Computed properties of Sb4Se3STe2 (Pm)

This crystal was built from Ga2Se2Te (R-3m; itself made from Sb2Se2Te by substitution) by replacing Ga by Sb, then replacing 25% of the Se by S in an ordered pattern.

PBE+D3(BJ): plane-wave DFT (our DFT code), gave the structure
HSE06: hybrid DFT (VASP), at the PBE+D3(BJ) geometry
PET-MAD-S 1.6+D3(BJ): machine-learned potential, relaxed for itself

Computing times, on virtual CPUs of a shared Intel Xeon (Granite Rapids) server
Method | k-points | One run
PBE+D3(BJ) (our DFT code) | 7×4×3 | 4.8 min on 1 CPU
r2SCAN+rVV10 (our DFT code) | 7×4×3 | 90 s on 2 CPUs
HSE06 (VASP) | 4×2×2 | not given
PET-MAD-S 1.6+D3(BJ) | n/a | under 1 s on 1 CPU
One run is the wall time to compute the 10-atom cell from scratch, at fixed geometry with those k-points, plus any analysis of its bands, orbitals and charges, which differs between methods.

The HSE06 k-mesh misses a band edge, which was reached by a step of 0.12 eV along the PBE+D3(BJ) bands. Spin-orbit coupling is left out of the properties listed below, though the crystal holds Te. The formation energy's elemental references include the S8 molecule.

The crystal is monoclinic (Pm). Its primitive cell in POSCAR format:
Sb4Se3STe2
1.0
-2.0436 3.5397 0
-6.1331 -3.541 0.01
2.0331 1.1738 9.5115
Sb S Se Te
4 1 3 2
Direct
0.5 0.1019 0.7862
0 0.5864 0.777
0.5 0.9073 0.2184
0 0.4 0.2114
0 0.218 0.6416
0.5 0.7066 0.6214
0 0.7929 0.3754
0.5 0.288 0.3748
0 0.998 0.9955
0.5 0.5009 0.9985

Property | Method and value
Band gap (eV) | PBE+D3(BJ) gives 0.30, HSE06 gives 0.61
Formation energy (eV/atom) | PBE+D3(BJ) gives −0.200, PET-MAD-S 1.6+D3(BJ) gives −0.204
Volume per atom (Å³) | PBE+D3(BJ) gives 27.54, PET-MAD-S 1.6+D3(BJ) gives 28.39
Bulk modulus (GPa) | PET-MAD-S 1.6+D3(BJ) gives 33

In PBE+D3(BJ) the gap is nearly direct in this ordered cell; the conduction edge is mainly Sb p.

At 0 K, PBE+D3(BJ) finds no imaginary vibration at the zone centre.